Computed properties of ErHBr2 (P63/mmc)

This crystal was derived from LuHBr2 (P63/mmc) by replacing Lu by Er.

How was it computed?
Our DFT code relaxed the cell in rVV10, with our DFT code's soft PAW datasets, plane waves to 420 eV, Gaussian smearing of 0.1 eV. That geometry also served for rev-vdW-DF2+U+SOC (VASP; U = 6 eV on Dy f, U = 6 eV on Er f). A copy was also relaxed with the hybrid HSE06+D3(BJ) (our DFT code).

Computing times, on virtual CPUs of a shared AMD EPYC server
Method | k-points | One run
rVV10 (our DFT code) | 11×11×3 | 78 s on 1 CPU
rev-vdW-DF2+U+SOC (VASP) | 11×11×3 | not given
r2SCAN+D3(BJ) (our DFT code) | 11×11×3 | 91 s on 1 CPU
HSE06+D3(BJ) (our DFT code) | 10×10×3 | 1.9 min on 12 CPUs
One run is the wall time to compute the 8-atom cell from scratch, at fixed geometry with those k-points, plus any analysis of its bands, orbitals and charges, which differs between methods.

The formation energy's elemental references include the Br2 molecule. rVV10: Without U the 4f levels lie too near the Fermi level. HSE06+D3(BJ): An open 4f shell can settle in one of several states, which need not be the lowest. rev-vdW-DF2+U+SOC: An open 4f shell can settle in one of several states; the spins' axis needn't be the easy one; the orbital moments and any gap depend on which of an open shell's states the run finds, which needn't be the lowest. HSE06+D3(BJ) (our DFT code): In tests on layered crystals, this functional made a layer's own lattice about 1% too small, and put the layers about 3% too close. HSE06+D3(BJ) tends to make a metal's bands too wide and its moments too large, so a GGA is often nearer to measurement. Bulk ErHBr2 was computed with parallel spins. At its relaxed geometry under rVV10, the lower of two antiparallel starts ends within 15 meV per magnetic atom, so the true order is left open. The geometry comes from the rVV10 functional, which tends to make lattice constants too large, by up to about 3%.

What does the calculation predict?
Method | Band gap (eV) | Formation energy (eV/atom) | Spin moment per atom (μB) | Volume per atom (Å³)
rVV10 | 0.00 | −1.585 | 0.73 | 22.06
HSE06+D3(BJ) | 0.00 | n/a | 0.75 | 20.68
rev-vdW-DF2+U+SOC | 1.27 | n/a | 0.71 | n/a

It has no band gap in rVV10, and the states at the Fermi level are mainly Er f. It has none in HSE06+D3(BJ) either.

Where are the atoms?
The crystal is hexagonal, P63/mmc (No. 194), with a = 3.845 Å, c = 13.787 Å. Its sites are H 2c (1/3, 2/3, 1/4); Br 4f (2/3, 1/3, 0.1108); Er 2b (0, 0, 1/4).